Crystal record: HfAu4Hg (C2/m)

This crystal was derived from HfAu4Zn (C2/m) by replacing Zn by Hg.

How was it computed?
Structure relaxed by PBEsol in our DFT code. Relaxed separately: the hybrid HSE06 (our DFT code), the machine-learned potential MACE-MPA-0 and r2SCAN (our DFT code).

Computing times, on virtual CPUs of a shared AMD EPYC server
Method | k-points | One run
PBEsol (our DFT code) | 12×12×6 | 1.7 min on 1 CPU
r2SCAN (our DFT code) | 12×12×6 | 1.8 min on 1 CPU
HISS (our DFT code) | 10×10×5 | 69 s on 8 CPUs
HSE06 (our DFT code) | 10×10×5 | 70 s on 8 CPUs
MACE-MPA-0 | n/a | under 1 s on 1 CPU
One run is the wall time to compute the 6-atom cell from scratch, at fixed geometry with those k-points, plus any analysis of its bands, orbitals and charges, which differs between methods.

PBEsol: This metal's shear constants change too much with the k-mesh or smearing to give. HSE06 tends to make a metal's bands too wide and its moments too large, so a GGA is often nearer to measurement. The density of states is a broadened average over interpolated bands, and can be 20% or more from the value at the Fermi level itself.

Where are the atoms?
The crystal is monoclinic (C2/m). Its primitive cell in POSCAR format:
HfAu4Hg
1.0
4.6188 -1.8449 -0.0598
4.6188 1.8449 -0.0598
-2.2062 0 6.4546
Hg Hf Au
1 1 4
Direct
0 0 0.5
0 0 0
0.332 0.332 0.156
0.668 0.668 0.844
0.3374 0.3374 0.679
0.6626 0.6626 0.321

What does the calculation predict?
Property | PBEsol | HSE06 | MACE-MPA-0 | r2SCAN
Formation energy (eV/atom) | −0.308 | −0.286 | −0.268 | −0.294
Volume per atom (Å³) | 18.25 | 18.83 | 19.47 | 18.94
Bulk modulus (GPa) | 138 | n/a | 98 | 117
Density of states at E_F (states/eV per atom) | 0.33 | 0.28 | n/a | 0.31
Highest phonon at Γ (cm⁻¹) | 152 | n/a | 142 | 149

It has no band gap in PBEsol. It has none in HISS or HSE06 either. GAM in the program VASP disagrees on the formation energy, giving −0.041 eV/atom.

What is known of its stability?
At 0 K, PBEsol finds no imaginary vibration at the zone centre.